Relaxed structures: InGaP2

A uniaxial stress strained InGaP2 along [0001]. Positive strain is tensile. The atoms and the rest of the lattice relaxed, so that the only stress is the imposed one.

InGaP2 (P3m1), -1.6% uniaxial strain along [0001], relaxed in LDA (VASP):
{"group": "P3m1", "cell": {"a": 3.969, "c": 12.889}, "sites": [["Ga", "1a", 0, 0, 0.7436], ["Ga", "1c", "2/3", "1/3", 0.5077], ["In", "1a", 0, 0, 0.2566], ["In", "1c", "2/3", "1/3", 0.9925], ["P", "1a", 0, 0, 0.0636], ["P", "1a", 0, 0, 0.5623], ["P", "1c", "2/3", "1/3", 0.3276], ["P", "1c", "2/3", "1/3", 0.7981]]}

InGaP2 (P3m1), -0.8% uniaxial strain along [0001], relaxed in LDA (VASP):
{"group": "P3m1", "cell": {"a": 3.961, "c": 12.994}, "sites": [["Ga", "1a", 0, 0, 0.7432], ["Ga", "1c", "2/3", "1/3", 0.5073], ["In", "1a", 0, 0, 0.2562], ["In", "1c", "2/3", "1/3", 0.992], ["P", "1a", 0, 0, 0.064], ["P", "1a", 0, 0, 0.5627], ["P", "1c", "2/3", "1/3", 0.3281], ["P", "1c", "2/3", "1/3", 0.7985]]}

InGaP2 (P3m1), +0.8% uniaxial strain along [0001], relaxed in LDA (VASP):
{"group": "P3m1", "cell": {"a": 3.948, "c": 13.203}, "sites": [["Ga", "1a", 0, 0, 0.7424], ["Ga", "1c", "2/3", "1/3", 0.5067], ["In", "1a", 0, 0, 0.2556], ["In", "1c", "2/3", "1/3", 0.9913], ["P", "1a", 0, 0, 0.0648], ["P", "1a", 0, 0, 0.5633], ["P", "1c", "2/3", "1/3", 0.3289], ["P", "1c", "2/3", "1/3", 0.7991]]}

InGaP2 (P3m1), +1.6% uniaxial strain along [0001], relaxed in LDA (VASP):
{"group": "P3m1", "cell": {"a": 3.941, "c": 13.308}, "sites": [["Ga", "1a", 0, 0, 0.742], ["Ga", "1c", "2/3", "1/3", 0.5064], ["In", "1a", 0, 0, 0.2553], ["In", "1c", "2/3", "1/3", 0.9909], ["P", "1a", 0, 0, 0.0652], ["P", "1a", 0, 0, 0.5636], ["P", "1c", "2/3", "1/3", 0.3293], ["P", "1c", "2/3", "1/3", 0.7994]]}

InGaP2 (P3m1), +1.6% uniaxial strain along [0001], other dimensions held, relaxed in LDA (VASP):
{"group": "P3m1", "cell": {"a": 3.954, "c": 13.308}, "sites": [["Ga", "1a", 0, 0, 0.7421], ["Ga", "1c", "2/3", "1/3", 0.5064], ["In", "1a", 0, 0, 0.2555], ["In", "1c", "2/3", "1/3", 0.9912], ["P", "1a", 0, 0, 0.065], ["P", "1a", 0, 0, 0.5635], ["P", "1c", "2/3", "1/3", 0.329], ["P", "1c", "2/3", "1/3", 0.7993]]}
